Trigonal Nb3IrNi3Si5 from first principles

This crystal was derived from V3RuNi3Si5 (R3m; itself made from NiSi2 by substitution) by replacing Ru by Ir, then replacing V by Nb.

How was it computed?
The geometry is from PBEsol (VASP, 500 eV cutoff) under symmetry constraints. Values from the machine-learned potential MACE-MPA-0 follow a separate relaxation.

Computing times, on virtual CPUs of a shared Intel Xeon server
Method | k-points | One run
PBEsol (VASP) | 9×9×9 | 2.3 min on 8 CPUs
MACE-MPA-0 | n/a | under 1 s on 1 CPU
One run is the wall time to compute the 12-atom cell from scratch, at fixed geometry with those k-points, plus any analysis of its bands, orbitals and charges, which differs between methods.

The properties listed below are for a state with no moment on Ni. The density of states is a broadened average over interpolated bands, and can be 20% or more from the value at the Fermi level itself.

What does the calculation predict?
Formation energy (eV/atom): PBEsol gives −0.382, MACE-MPA-0 gives −0.309
Volume per atom (Å³): PBEsol gives 14.97, MACE-MPA-0 gives 15.47
Bulk modulus (GPa): MACE-MPA-0 gives 158
Density of states within 0.4 eV of E_F (states/eV per atom): PBEsol gives 0.46

It has no band gap in PBEsol.

What is known of its stability?
At 0 K, MACE-MPA-0 finds no imaginary vibration in a supercell of 48 atoms.

Where are the atoms?
Trigonal, R3m (No. 160, hexagonal axes), with a = 3.891 Å, c = 41.112 Å
Si 3a (0, 0, 0.6907), 3a (0, 0, 0.4370), 3a (0, 0, 0.8115), 3a (0, 0, 0.9385), 3a (0, 0, 0.3098)
Nb 3a (0, 0, 0.0637), 3a (0, 0, 0.1850), 3a (0, 0, 0.5632)
Ni 3a (0, 0, 0.7524), 3a (0, 0, 0.4922), 3a (0, 0, 0.2550)
Ir 3a (0, 0, 0.0009)